Relaxed structures: AuBr

In AuBr, every Au atom was replaced by Cu, Ag, In or Hg. Each began in the structure of AuBr, and the atoms and the lattice relaxed within its symmetry.

CuBr (I41/amd), unstable to distortion according to a learned potential, relaxed in PBE+D3(BJ) (VASP):
{"group": "I4_1/amd", "origin": 2, "cell": {"a": 6.35, "c": 9.448}, "sites": [["Br", "8e", 0, 0.25, 0.1708], ["Cu", "8c", 0, 0, 0]]}

HgBr (I41/amd), unstable to distortion according to a learned potential, relaxed in PBE+D3(BJ) (VASP) (doubtful):
{"group": "I4_1/amd", "origin": 2, "cell": {"a": 7.031, "c": 9.772}, "sites": [["Br", "8e", 0, 0.25, 0.0165], ["Hg", "8d", 0, 0, 0.5]]}
